Computed properties of In5Al3P8 (R3m)

The starting structure is that of InP (F-43m), with 3/8 of the In replaced by Al in one ordered arrangement.

Structure relaxed by PBEsol in a DFT program. Relaxed separately: the machine-learned potential SevenNet-0.

Computing times, on virtual CPUs of a shared Intel Xeon (Granite Rapids) server
Method | k-points | One run
PBEsol | 7×7×7 | 3.3 min on 2 CPUs
SevenNet-0 | n/a | under 1 s on 1 CPU
One run is the wall time to compute the 16-atom cell from scratch, at fixed geometry with those k-points, plus any analysis of its bands, orbitals and charges, which differs between methods.

The formation energy's elemental references include orthorhombic P.

Property | Method and value
Band gap (eV) | PBEsol gives 1.09
Formation energy (eV/atom) | PBEsol gives −0.323, SevenNet-0 gives −0.353
Volume per atom (Å³) | PBEsol gives 23.45, SevenNet-0 gives 24.16
Bulk modulus (GPa) | SevenNet-0 gives 65
Harmonic-mean hole mass (m_e) | PBEsol gives 0.25

In PBEsol the gap is direct; the valence edge is mainly P p; the conduction edge is mainly In s and P s.

At 0 K, SevenNet-0 finds no imaginary vibration at the zone centre.

The crystal is trigonal (R3m). Its primitive cell in POSCAR format:
In5Al3P8
1.0
0 2.3361 -26.4678
2.0231 -1.168 -26.4678
-2.0231 -1.168 -26.4678
Al P In
3 8 5
Direct
0.4983 0.4983 0.4983
0.7495 0.7495 0.7495
0.3774 0.3774 0.3774
0.971 0.971 0.971
0.5942 0.5942 0.5942
0.2174 0.2174 0.2174
0.8403 0.8403 0.8403
0.4686 0.4686 0.4686
0.0916 0.0916 0.0916
0.7196 0.7196 0.7196
0.3477 0.3477 0.3477
0.0029 0.0029 0.0029
0.6261 0.6261 0.6261
0.2493 0.2493 0.2493
0.8725 0.8725 0.8725
0.1237 0.1237 0.1237

Al has 4 P at 2.36 to 2.44 Å; In has 4 P at 2.51 to 2.55 Å.